Relaxed structures: Y2CuCo3Ge4

One point defect at a time was put into Y2CuCo3Ge4: Cu-on-Co antisite (4-fold site); Co vacancy (5-fold site); B interstitial. The perfect cell has 30 atoms. Its lattice was held, and the atoms relaxed.

Y2CuCo3Ge4 (P-4m2), spin-polarized, relaxed in PBEsol:
{"group": "P-4m2", "cell": {"a": 4.017, "c": 9.612}, "sites": [["Co", "1a", 0, 0, 0], ["Co", "2g", 0, 0.5, 0.3755], ["Cu", "1b", 0.5, 0.5, 0], ["Ge", "1c", 0.5, 0.5, 0.5], ["Ge", "1d", 0, 0, 0.5], ["Ge", "2g", 0, 0.5, 0.1374], ["Y", "2g", 0, 0.5, 0.7449]]}

Y2CuCo3Ge4 (P-4m2), spin-polarized, relaxed in r2SCAN (doubtful):
{"group": "P-4m2", "cell": {"a": 4.063, "c": 9.656}, "sites": [["Co", "1a", 0, 0, 0], ["Co", "2g", 0, 0.5, 0.3789], ["Cu", "1b", 0.5, 0.5, 0], ["Ge", "1c", 0.5, 0.5, 0.5], ["Ge", "1d", 0, 0, 0.5], ["Ge", "2g", 0, 0.5, 0.1407], ["Y", "2g", 0, 0.5, 0.7466]]}

A neutral Cu-on-Co antisite (4-fold site) in Y2CuCo3Ge4 (P-4m2), 30-atom cell, spin-polarized, relaxed in PBEsol:
{"group": "C222", "cell": {"a": 5.682, "b": 17.045, "c": 9.612}, "sites": [["Co", "4g", 0, 0.3343, 0], ["Co", "4k", 0.25, 0.25, 0.3751], ["Co", "8l", 0.2498, 0.0835, 0.6224], ["Cu", "2a", 0, 0, 0], ["Cu", "2b", 0, 0.5, 0], ["Cu", "4g", 0, 0.1673, 0], ["Ge", "2c", 0, 0.5, 0.5], ["Ge", "2d", 0, 0, 0.5], ["Ge", "4h", 0, 0.1673, 0.5], ["Ge", "4h", 0, 0.333, 0.5], ["Ge", "4k", 0.25, 0.25, 0.1368], ["Ge", "8l", 0.2427, 0.4145, 0.859], ["Y", "4k", 0.25, 0.25, 0.7458], ["Y", "8l", 0.2492, 0.0835, 0.2553]]}

A neutral Cu-on-Co antisite (4-fold site) in Y2CuCo3Ge4 (P-4m2), 30-atom cell, spin-polarized, relaxed in r2SCAN (doubtful):
{"group": "C222", "cell": {"a": 5.746, "b": 17.239, "c": 9.656}, "sites": [["Co", "4g", 0, 0.3343, 0], ["Co", "4k", 0.25, 0.25, 0.3787], ["Co", "8l", 0.2491, 0.0833, 0.6197], ["Cu", "2a", 0, 0, 0], ["Cu", "2b", 0, 0.5, 0], ["Cu", "4g", 0, 0.1664, 0], ["Ge", "2c", 0, 0.5, 0.5], ["Ge", "2d", 0, 0, 0.5], ["Ge", "4h", 0, 0.1672, 0.5], ["Ge", "4h", 0, 0.3332, 0.5], ["Ge", "4k", 0.25, 0.25, 0.1406], ["Ge", "8l", 0.2443, 0.4152, 0.8565], ["Y", "4k", 0.25, 0.25, 0.7473], ["Y", "8l", 0.2493, 0.4162, 0.2544]]}

A neutral Co vacancy (5-fold site) in Y2CuCo3Ge4 (P-4m2), 30-atom cell, spin-polarized, relaxed in PBEsol:
29
Lattice="4.0175 4.0175 0 -8.0349 4.0175 0 0 0 9.6115" pbc="T T T"
Cu -2.009 6.026 0.002
Ge -6.021 4.011 1.345
Ge -2.013 4.024 1.345
Ge 2.009 4.017 1.317
Y 0 2.009 2.362
Y -4.029 2.024 2.461
Y -4.006 6.011 2.461
Co -1.965 3.974 3.649
Co 2.009 4.017 3.623
Co -6.07 4.061 3.649
Ge -0.017 0.076 4.833
Ge -1.934 1.993 4.835
Ge 1.934 2.025 4.835
Ge 0.017 3.941 4.833
Ge -4.017 4.017 4.806
Ge -2.009 6.026 4.804
Co 0.053 5.974 5.97
Co -4.07 6.078 5.97
Y -6.01 4.006 7.144
Y -2.025 4.029 7.144
Y 2.009 4.017 7.193
Ge -4.029 2.022 8.267
Ge 0 2.009 8.303
Ge -4.006 6.013 8.267
Cu -2.026 2.022 9.597
Co -4.017 4.017 9.606
Co -0.01 4.031 9.587
Cu -6.009 6.013 9.597
Co -4.007 8.021 9.587

A neutral Co vacancy (5-fold site) in Y2CuCo3Ge4 (P-4m2), 30-atom cell, spin-polarized, relaxed in r2SCAN (doubtful):
29
Lattice="4.0633 4.0633 0 -8.1265 4.0633 0 0 0 9.6565" pbc="T T T"
Ge 2.032 4.063 1.348
Ge -6.087 4.055 1.381
Ge -2.04 4.072 1.381
Y 0 2.032 2.355
Y -4.077 2.05 2.458
Y -4.049 6.077 2.458
Co -1.981 4.008 3.702
Co -6.145 4.118 3.702
Co 2.032 4.063 3.659
Ge -0.023 0.065 4.837
Ge -1.968 2.008 4.847
Ge 1.968 2.055 4.847
Ge 0.023 3.999 4.837
Ge -4.063 4.063 4.83
Ge -2.032 6.095 4.824
Co 0.05 6.038 5.969
Co -4.113 6.152 5.969
Y -6.082 4.057 7.193
Y -2.045 4.07 7.193
Y 2.032 4.063 7.238
Ge -4.075 2.048 8.279
Ge 0 2.032 8.329
Ge -4.052 6.078 8.279
Cu -2.055 2.041 9.646
Co -0.007 4.072 9.636
Cu -6.071 6.086 9.646
Co -4.056 8.118 9.636
Co -4.063 4.063 9.654
Cu -2.032 6.095 9.654

A neutral B interstitial in Y2CuCo3Ge4 (P-4m2), 30-atom cell, spin-polarized, relaxed in PBEsol:
31
Lattice="4.0175 4.0175 0 -8.0349 4.0175 0 0 0 9.6115" pbc="T T T"
Co 0.043 0.044 0.126
Ge -5.968 3.983 1.213
Ge 2.035 4.141 1.213
Ge -1.966 4.062 1.333
B 0.043 0.044 2.213
Y 0.085 2.417 2.441
Y -4.018 5.707 2.441
Y -3.975 2.053 2.48
Co -6.32 4.045 3.468
Co 2.387 4.079 3.468
Co -1.966 4.062 3.676
Ge 2.051 2.053 4.721
Ge -1.924 2.015 4.793
Ge -4.098 4.017 4.772
Ge 0.166 4.106 4.772
Ge -2.008 6.109 4.793
Ge 0.043 0.044 5.053
Co -3.975 2.053 5.943
Co 0.086 2.119 6.006
Co -4.018 6.005 6.006
Y -1.966 4.062 7.1
Y -5.972 4.067 7.216
Y 2.04 4.057 7.216
Ge -3.975 2.053 8.222
Ge 0.031 2.038 8.303
Ge -3.963 6.085 8.303
Cu -2.002 2.139 9.565
Cu 2.051 2.053 9.593
Co -3.956 4.039 9.583
Co 0.024 4.084 9.583
Cu -1.93 5.984 9.565

A neutral B interstitial in Y2CuCo3Ge4 (P-4m2), 30-atom cell, spin-polarized, relaxed in r2SCAN (doubtful):
31
Lattice="4.0633 4.0633 0 -8.1265 4.0633 0 0 0 9.6565" pbc="T T T"
Co 0.043 0.045 0.117
Ge -6.053 4.041 1.254
Ge 2.076 4.176 1.254
Ge -1.989 4.108 1.361
B 0.043 0.045 2.299
Y 0.09 2.445 2.443
Y -4.067 5.772 2.443
Y -4.02 2.077 2.478
Co -6.406 4.097 3.512
Co 2.429 4.119 3.512
Co -1.989 4.108 3.721
Ge -1.949 2.03 4.809
Ge 2.075 2.077 4.752
Ge -4.152 4.066 4.795
Ge 0.175 4.15 4.795
Ge -2.028 6.186 4.809
Ge 0.043 0.045 5.101
Co -4.02 2.077 5.928
Co 0.085 2.136 5.999
Co -4.062 6.08 5.999
Y -1.989 4.108 7.135
Y -6.039 4.112 7.261
Y 2.062 4.105 7.261
Ge -4.02 2.077 8.223
Ge 0.036 2.071 8.3
Ge -4.013 6.145 8.3
Cu -2.004 2.135 9.611
Cu 2.075 2.077 9.637
Co -3.989 4.073 9.616
Co 0.012 4.143 9.616
Cu -1.973 6.081 9.611
